Relaxed structures: Cu2ZnSiSSe3

The Cu and Zn atoms of Cu2ZnSiSSe3 were arranged in different patterns on the sites that they share. All patterns used one cell of 16 atoms with 6 of these sites, and the atoms and the lattice relaxed.

Cu2ZnSiSSe3 (Cm), Cm order with 67% unlike pairs, relaxed in HSE06 (VASP):
{"group": "Cm", "cell": {"a": 7.694, "b": 7.756, "c": 6.707, "beta": 124.59}, "sites": [["Cu", "4b", 0.0009, 0.2354, 0.0007], ["S", "2a", 0.3922, 0.5, 0.7508], ["Se", "2a", 0.3641, 0, 0.7663], ["Se", "4b", 0.3825, 0.2649, 0.2675], ["Si", "2a", 0.0018, 0, 0.5179], ["Zn", "2a", 0.0136, 0.5, 0.5186]]}

Cu2ZnSiSSe3 (Cm), Cm order with 67% unlike pairs, relaxed in PBEsol (GPAW):
{"group": "Cm", "cell": {"a": 7.645, "b": 7.706, "c": 6.62, "beta": 124.87}, "sites": [["Cu", "4b", 0.0004, 0.2354, 0.9999], ["S", "2a", 0.3916, 0.5, 0.7579], ["Se", "2a", 0.371, 0, 0.7722], ["Se", "4b", 0.3794, 0.2611, 0.2613], ["Si", "2a", 0.0014, 0, 0.5179], ["Zn", "2a", 0.0151, 0.5, 0.52]]}

Cu2ZnSiSSe3 (Cm), Cm order with 67% unlike pairs, relaxed in r2SCAN (VASP):
{"group": "Cm", "cell": {"a": 7.668, "b": 7.731, "c": 6.657, "beta": 124.77}, "sites": [["Cu", "4b", 0.0005, 0.2347, 0.9997], ["S", "2a", 0.392, 0.5, 0.7549], ["Se", "2a", 0.3679, 0, 0.7699], ["Se", "4b", 0.3809, 0.263, 0.2642], ["Si", "2a", 0.0016, 0, 0.5183], ["Zn", "2a", 0.0142, 0.5, 0.5193]]}

Cu2ZnSiSSe3 (P1), relaxed in HSE06 (VASP):
16
Lattice="0.0393 -3.9264 5.4039 0.0503 3.9177 5.3977 -7.8106 -0.0109 -0.0044" pbc="T T T"
Se -3.766 -0.023 1.323
S -0.113 0.006 1.363
Cu -5.922 0.008 2.573
Si -1.87 0.003 2.612
Se -5.837 -2.05 3.925
Se -1.868 -1.867 3.933
Se -1.926 1.877 3.924
Se -5.768 2.05 3.927
Cu -7.753 -2.08 5.413
Zn -3.853 -1.906 5.364
Cu -3.842 1.848 5.412
Zn -7.753 2.01 5.359
Se -7.626 -0.033 6.721
S -3.973 -0.004 6.761
Si -5.73 -0.006 8.011
Cu -1.972 0.009 7.976

Cu2ZnSiSSe3 (P1), relaxed in PBEsol (GPAW):
16
Lattice="0.0393 -3.8704 5.3837 0.0446 3.8642 5.3792 -7.6892 -0.0053 -0.0013" pbc="T T T"
Se -3.756 -0.033 1.303
S -0.065 0.019 1.341
Cu -5.835 0.013 2.559
Si -1.841 0.006 2.607
Se -5.758 -1.971 3.927
Se -1.827 -1.884 3.934
Se -1.911 1.899 3.926
Se -5.669 1.98 3.931
Zn -7.634 1.995 5.349
Cu -7.632 -2.051 5.398
Zn -3.792 -1.869 5.352
Cu -3.784 1.819 5.397
Se -7.559 -0.039 6.684
S -3.867 0.013 6.722
Cu -1.948 0.012 7.941
Si -5.644 0.001 7.987

Cu2ZnSiSSe3 (P1), relaxed in r2SCAN (VASP):
16
Lattice="0.038 -3.8918 5.3945 0.046 3.8867 5.3908 -7.7362 -0.008 -0.001" pbc="T T T"
Se -3.758 -0.03 1.314
S -0.086 0.014 1.353
Cu -5.874 0.014 2.566
Si -1.852 0.006 2.61
Se -5.791 -2.005 3.926
Se -1.842 -1.873 3.936
Se -1.919 1.889 3.925
Se -5.706 2.012 3.934
Cu -7.675 -2.067 5.414
Zn -3.819 -1.883 5.358
Cu -3.803 1.826 5.413
Zn -7.683 2.002 5.355
Se -7.584 -0.036 6.706
S -3.912 0.008 6.745
Si -5.678 -0.001 8.002
Cu -1.964 0.015 7.959

Cu2ZnSiSSe3 (Cm), Cm order with 50% unlike pairs, relaxed in HSE06 (VASP):
{"group": "Cm", "cell": {"a": 10.809, "b": 7.848, "c": 7.806, "beta": 90.51}, "sites": [["Cu", "2a", 0.2369, 0, 0.753], ["Cu", "2a", 0.2407, 0.5, 0.2694], ["Cu", "4b", 0.0053, 0.263, 0.4988], ["S", "2a", 0.1256, 0, 0.0126], ["S", "2a", 0.1265, 0.5, 0.5187], ["Se", "2a", 0.1203, 0, 0.4798], ["Se", "2a", 0.1253, 0.5, 0.9872], ["Se", "4b", 0.3638, 0.2607, 0.7412], ["Se", "4b", 0.364, 0.2379, 0.2528], ["Si", "2a", 0.2412, 0, 0.2456], ["Si", "2a", 0.2426, 0.5, 0.7384], ["Zn", "4b", 0.4922, 0.2572, 0.9982]]}

Cu2ZnSiSSe3 (Cm), Cm order with 50% unlike pairs, relaxed in PBEsol (GPAW):
{"group": "Cm", "cell": {"a": 10.767, "b": 7.742, "c": 7.689, "beta": 90.46}, "sites": [["Cu", "2a", 0.2365, 0, 0.7565], ["Cu", "2a", 0.2398, 0.5, 0.2666], ["Cu", "4b", 0.0058, 0.2635, 0.4987], ["S", "2a", 0.1242, 0.5, 0.5113], ["S", "2a", 0.1246, 0, 0.0075], ["Se", "2a", 0.1185, 0, 0.4874], ["Se", "2a", 0.1242, 0.5, 0.9923], ["Se", "4b", 0.3651, 0.2547, 0.7388], ["Se", "4b", 0.3656, 0.2438, 0.2553], ["Si", "2a", 0.2416, 0, 0.2468], ["Si", "2a", 0.2426, 0.5, 0.7368], ["Zn", "4b", 0.4923, 0.2581, 0.9979]]}

Cu2ZnSiSSe3 (Cm), Cm order with 50% unlike pairs, relaxed in r2SCAN (VASP):
{"group": "Cm", "cell": {"a": 10.794, "b": 7.785, "c": 7.735, "beta": 90.46}, "sites": [["Cu", "2a", 0.2368, 0, 0.7546], ["Cu", "2a", 0.2395, 0.5, 0.2695], ["Cu", "4b", 0.0056, 0.2636, 0.4979], ["S", "2a", 0.1248, 0.5, 0.5152], ["S", "2a", 0.1257, 0, 0.0093], ["Se", "2a", 0.1193, 0, 0.4838], ["Se", "2a", 0.1249, 0.5, 0.9906], ["Se", "4b", 0.3646, 0.2413, 0.2541], ["Se", "4b", 0.3646, 0.2576, 0.7399], ["Si", "2a", 0.2415, 0, 0.2462], ["Si", "2a", 0.2426, 0.5, 0.7374], ["Zn", "4b", 0.4926, 0.258, 0.9983]]}

Cu2ZnSiSSe3 (Cc), relaxed in PBEsol (GPAW):
{"group": "Cc", "cell": {"a": 10.763, "b": 7.734, "c": 7.689, "beta": 90.47}, "sites": [["Cu", "4a", 0.2478, 0.4835, 0.499], ["Cu", "4a", 0.487, 0.2429, 0.2608], ["S", "4a", 0.3746, 0.2535, 0.5098], ["Se", "4a", 0.1107, 0.006, 0.2468], ["Se", "4a", 0.1196, 0.4958, 0.2477], ["Se", "4a", 0.3707, 0.2582, 0.9893], ["Si", "4a", 0.4926, 0.2383, 0.7421], ["Zn", "4a", 0.2519, 0.0076, 0.4979]]}

Cu2ZnSiSSe3 (Cc), relaxed in r2SCAN (VASP):
{"group": "Cc", "cell": {"a": 10.787, "b": 7.779, "c": 7.736, "beta": 90.45}, "sites": [["Cu", "4a", 0.2477, 0.4835, 0.4972], ["Cu", "4a", 0.4873, 0.2429, 0.2616], ["S", "4a", 0.3753, 0.2533, 0.5126], ["Se", "4a", 0.1106, 0.0085, 0.2476], ["Se", "4a", 0.1183, 0.4929, 0.2464], ["Se", "4a", 0.3714, 0.2572, 0.9867], ["Si", "4a", 0.4924, 0.2388, 0.7422], ["Zn", "4a", 0.252, 0.0078, 0.4989]]}
